TlInSb4 (P6/mmm)

TlInSb4 was built from TlBi2 (P6/mmm) by replacing Bi by Sb, then making a 1 + 1 superlattice of Tl and In (0001) planes.

How was it computed?
We optimised the atoms and lattice with plane-wave r2SCAN in VASP, keeping the symmetry. For comparison we relaxed it with PBEsol (VASP) and the machine-learned potential PET-MAD-S 1.6.

Computing times, on virtual CPUs of a shared Intel Xeon server
Method | k-points | One run
r2SCAN (VASP) | 8×8×6 | 3 min on 1 CPU
PBEsol (VASP) | 8×8×6 | 69 s on 1 CPU
TPSS (VASP) | 8×8×6 | 3.1 min on 1 CPU
PET-MAD-S 1.6 | n/a | under 1 s on 1 CPU
One run is the wall time to compute the 6-atom cell from scratch, at fixed geometry with those k-points, plus any analysis of its bands, orbitals and charges, which differs between methods.

The density of states is a broadened average over interpolated bands, and can be 20% or more from the value at the Fermi level itself.

Where are the atoms?
The crystal is hexagonal, P6/mmm (No. 191), with a = 5.485 Å, c = 6.778 Å. Its sites are In 1a (0, 0, 0); Tl 1b (0, 0, 1/2); Sb 4h (1/3, 2/3, 0.220).

What is known of its stability?
At 0 K, PBEsol finds no imaginary vibration at the zone centre, though PET-MAD-S 1.6 finds almost no stiffness against one strain. In r2SCAN it is unstable against its elements.

What does the calculation predict?
Formation energy (eV/atom): r2SCAN gives 0.114, PBEsol gives 0.051, PET-MAD-S 1.6 gives 0.125
Volume per atom (Å³): r2SCAN gives 29.44, PBEsol gives 27.43, PET-MAD-S 1.6 gives 29.25
Density of states within 0.4 eV of E_F (states/eV per atom): r2SCAN gives 0.44, PBEsol gives 0.48

It has no band gap in r2SCAN.